Relaxed structures: PtGe2

One point defect at a time was put into PtGe2: Pt-on-Ge antisite; Pt vacancy. The perfect cell has 24 atoms. Its lattice was held, and the atoms relaxed.

A neutral Pt-on-Ge antisite in PtGe2 (Pnnm), 24-atom cell, relaxed in PBEsol (VASP):
24
Lattice="-5.774 0 -5.8363 5.774 0 -5.8363 5.774 -6.2078 0" pbc="T T T"
Pt 2.959 -3.13 -10.213
Ge 0.92 -2.312 -8.822
Pt -0.011 -0.022 -8.737
Ge 4.837 -3.939 -8.483
Pt 2.743 -3.045 -7.389
Ge 1.911 -5.399 -7.296
Ge 7.714 -5.415 -7.308
Ge -1.913 -0.796 -7.271
Ge 3.853 -0.806 -7.307
Ge -0.95 -3.914 -5.836
Pt 4.841 -3.746 -5.836
Ge 0.964 -2.306 -5.836
Ge 6.779 -2.35 -5.836
Pt 0.084 -0.022 -5.836
Pt 5.77 -0.01 -5.836
Ge 1.911 -5.399 -4.377
Ge 7.714 -5.415 -4.365
Ge -1.913 -0.796 -4.402
Ge 3.853 -0.806 -4.366
Pt 2.743 -3.045 -4.283
Ge 4.837 -3.939 -3.189
Ge 0.92 -2.312 -2.851
Pt -0.011 -0.022 -2.935
Pt 2.959 -3.13 -1.459

A neutral Pt vacancy in PtGe2 (Pnnm), 24-atom cell, relaxed in PBEsol (VASP):
{"group": "C2/m", "cell": {"a": 11.548, "b": 11.673, "c": 8.478, "beta": 132.93}, "sites": [["Ge", "4i", 0.2284, 0, 0.6262], ["Ge", "4i", 0.2319, 0.5, 0.6341], ["Ge", "8j", 0.0944, 0.1123, 0.8785], ["Ge", "8j", 0.1061, 0.3737, 0.8766], ["Ge", "8j", 0.2323, 0.2501, 0.6311], ["Pt", "2b", 0, 0.5, 0], ["Pt", "4g", 0, 0.2513, 0], ["Pt", "4h", 0, 0.1244, 0.5], ["Pt", "4h", 0, 0.3741, 0.5]]}
